Crystal record: Ga4B3N6As (R3m)

Ga4B3N6As was derived from Al4B3N6P (R3m; itself made from AlN by substitution) by replacing Al by Ga, then replacing P by As.

Structure relaxed by r2SCAN in the program VASP. Relaxed separately: PBEsol (VASP) and the machine-learned potential PET-OMat-S.

Computing times, on virtual CPUs of a shared Intel Xeon server
Method | k-points | One run
r2SCAN (VASP) | 13×13×13 | 4.2 min on 16 CPUs
PBEsol (VASP) | 13×13×13 | 2.9 min on 12 CPUs
PET-OMat-S | n/a | under 1 s on 1 CPU
One run is the wall time to compute the 14-atom cell from scratch, at fixed geometry with those k-points, plus any analysis of its bands, orbitals and charges, which differs between methods.

A machine-learned potential finds that this structure, once disturbed, distorts and gains at least 221 meV per atom.

Property | r2SCAN | PBEsol | PET-OMat-S
Band gap (eV) | 0.16 | 0.00 | n/a
Formation energy (eV/atom) | −0.431 | −0.414 | −0.319
Volume per atom (Å³) | 10.23 | 10.14 | 10.40

The r2SCAN gap is so narrow that the bands may be crossed or inverted.

At 0 K, PET-OMat-S finds it unstable against strain.

Trigonal, R3m (No. 160, hexagonal axes), with a = 3.071 Å, c = 52.602 Å
B 3a (0, 0, 0.5761), 3a (0, 0, 0.1385), 3a (0, 0, 0.4331)
N 3a (0, 0, 0.3224), 3a (0, 0, 0.6055), 3a (0, 0, 0.1669), 3a (0, 0, 0.4617), 3a (0, 0, 0.7568), 3a (0, 0, 0.0394)
Ga 3a (0, 0, 0.0029), 3a (0, 0, 0.2859), 3a (0, 0, 0.8476), 3a (0, 0, 0.7199)
As 3a (0, 0, 0.8934)